Relaxed structures: Cu3Al

One point defect at a time was put into Cu3Al: Al vacancy; Cu vacancy (next to 4 Al and 8 Cu). The perfect cell has 32 atoms. Its lattice was held, and the atoms relaxed.

A neutral Al vacancy in Cu3Al (Pmmm), 32-atom cell, relaxed in r2SCAN (VASP):
{"group": "Fmmm", "cell": {"a": 10.579, "b": 10.967, "c": 13.411}, "sites": [["Al", "4a", 0, 0, 0], ["Al", "8c", 0, 0.25, 0.25], ["Al", "8h", 0, 0.2431, 0.5], ["Al", "8i", 0, 0, 0.25], ["Cu", "8d", 0.25, 0, 0.25], ["Cu", "8e", 0.25, 0.25, 0], ["Cu", "8f", 0.25, 0.25, 0.25], ["Cu", "8g", 0.248, 0, 0], ["Cu", "32p", 0.1258, 0.1212, 0.3767], ["Cu", "32p", 0.1274, 0.1261, 0.1245]]}

A neutral Al vacancy in Cu3Al (Pmmm), 32-atom cell, relaxed in PBEsol (VASP):
{"group": "Fmmm", "cell": {"a": 10.523, "b": 10.931, "c": 13.443}, "sites": [["Al", "4a", 0, 0, 0], ["Al", "8c", 0, 0.25, 0.25], ["Al", "8h", 0, 0.2416, 0.5], ["Al", "8i", 0, 0, 0.25], ["Cu", "8d", 0.25, 0, 0.25], ["Cu", "8e", 0.25, 0.25, 0], ["Cu", "8f", 0.25, 0.25, 0.25], ["Cu", "8g", 0.2479, 0, 0], ["Cu", "32p", 0.1263, 0.121, 0.3767], ["Cu", "32p", 0.1275, 0.1263, 0.1245]]}

A neutral Cu vacancy (next to 4 Al and 8 Cu) in Cu3Al (Pmmm), 32-atom cell, relaxed in r2SCAN (VASP):
{"group": "Fmm2", "cell": {"a": 10.967, "b": 13.411, "c": 10.579}, "sites": [["Al", "16e", 0.1235, 0.121, 0.5033], ["Al", "16e", 0.1246, 0.1257, 0.999], ["Cu", "4a", 0, 0, 0.1269], ["Cu", "4a", 0, 0, 0.3697], ["Cu", "4a", 0, 0, 0.8742], ["Cu", "8b", 0.25, 0.25, 0.1273], ["Cu", "8b", 0.25, 0.25, 0.3735], ["Cu", "8c", 0, 0.2477, 0.6269], ["Cu", "8c", 0, 0.2499, 0.8719], ["Cu", "8d", 0.2447, 0, 0.1277], ["Cu", "8d", 0.2491, 0, 0.373], ["Cu", "16e", 0.1236, 0.1217, 0.7481], ["Cu", "16e", 0.1249, 0.1259, 0.2499]]}

A neutral Cu vacancy (next to 4 Al and 8 Cu) in Cu3Al (Pmmm), 32-atom cell, relaxed in PBEsol (VASP):
{"group": "Fmm2", "cell": {"a": 10.931, "b": 13.443, "c": 10.523}, "sites": [["Al", "16e", 0.1233, 0.1206, 0.5035], ["Al", "16e", 0.1247, 0.1259, 0.999], ["Cu", "4a", 0, 0, 0.1269], ["Cu", "4a", 0, 0, 0.3686], ["Cu", "4a", 0, 0, 0.8738], ["Cu", "8b", 0.25, 0.25, 0.1276], ["Cu", "8b", 0.25, 0.25, 0.3732], ["Cu", "8c", 0, 0.2475, 0.6273], ["Cu", "8c", 0, 0.2498, 0.8717], ["Cu", "8d", 0.2443, 0, 0.1282], ["Cu", "8d", 0.249, 0, 0.3727], ["Cu", "16e", 0.1235, 0.1215, 0.7481], ["Cu", "16e", 0.1248, 0.1261, 0.2499]]}
